Relaxed structures: La3ScO6

In La3ScO6, every Sc atom was replaced by Al, Fe, Y or Lu. Each began in the structure of La3ScO6, and the atoms and the lattice relaxed within its symmetry.

La3AlO6 (R-3), relaxed in PBE (VASP):
{"group": "R-3", "cell": {"a": 9.866, "c": 11.068}, "sites": [["Al", "3a", 0, 0, 0], ["Al", "3b", 0, 0, 0.5], ["La", "18f", 0.0416, 0.7744, 0.7003], ["O", "18f", 0.0264, 0.8499, 0.3961], ["O", "18f", 0.0318, 0.8417, 0.9046]]}

La3YO6 (R-3), relaxed in PBE (VASP):
{"group": "R-3", "cell": {"a": 10.165, "c": 11.837}, "sites": [["La", "18f", 0.0384, 0.7725, 0.7092], ["O", "18f", 0.0273, 0.8426, 0.3773], ["O", "18f", 0.0312, 0.8184, 0.9055], ["Y", "3a", 0, 0, 0], ["Y", "3b", 0, 0, 0.5]]}

La3AlO6 (R-3), held on the lattice of La3ScO6, relaxed in PBE (VASP):
{"group": "R-3", "cell": {"a": 10.031, "c": 11.503}, "sites": [["Al", "3a", 0, 0, 0], ["Al", "3b", 0, 0, 0.5], ["La", "18f", 0.0417, 0.7761, 0.7034], ["O", "18f", 0.0259, 0.8509, 0.3941], ["O", "18f", 0.0348, 0.8413, 0.9065]]}
